Relaxed structures: TaNbN2

Films of TaNbN2 with (10-10) faces were cut to different thicknesses. Each has the bulk's composition, and bare surfaces. The in-plane lattice was held at the bulk's, and all atoms relaxed.

The (10-10) surface of TaNbN2 (P-3m1), 5.1 Å film, relaxed in PBE (Quantum ESPRESSO):
8
Lattice="2.9289 0 0 0 5.8835 0 0 0 17.2275" pbc="T T F"
N 0 1.444 6.707
Ta 1.464 0.134 7.344
Nb 1.464 2.895 7.426
N 0 4.488 8.136
N 1.464 1.395 9.091
Nb 0 2.988 9.802
Ta 0 5.749 9.884
N 1.464 4.44 10.52

The (10-10) surface of TaNbN2 (P-3m1), 7.6 Å film, relaxed in PBE (Quantum ESPRESSO):
12
Lattice="2.9289 0 0 0 5.8835 0 0 0 19.7641" pbc="T T F"
N 0 1.446 6.725
Ta 1.464 0.099 7.362
Nb 1.464 2.883 7.375
N 0 4.458 8.15
N 1.464 1.438 9.028
Ta 0 0 9.882
Nb 0 2.942 9.882
N 1.464 4.446 10.736
N 0 1.426 11.614
Nb 1.464 3.001 12.389
Ta 1.464 5.785 12.402
N 0 4.437 13.039

The (10-10) surface of TaNbN2 (P-3m1), 10.1 Å film, relaxed in PBE (Quantum ESPRESSO):
16
Lattice="2.9289 0 0 0 5.8835 0 0 0 22.3006" pbc="T T F"
N 0 0.234 6.863
N 0 3.244 7.069
Nb 1.464 1.73 7.283
Ta 1.464 4.697 7.41
N 1.464 1.499 9.253
Nb 0 3.052 9.618
Ta 0 0.025 9.951
N 1.464 4.347 10.715
N 0 1.537 11.585
Ta 1.464 5.859 12.349
Nb 1.464 2.832 12.682
N 0 4.385 13.048
Ta 0 1.186 14.891
Nb 0 4.154 15.018
N 1.464 2.639 15.231
N 1.464 5.65 15.437
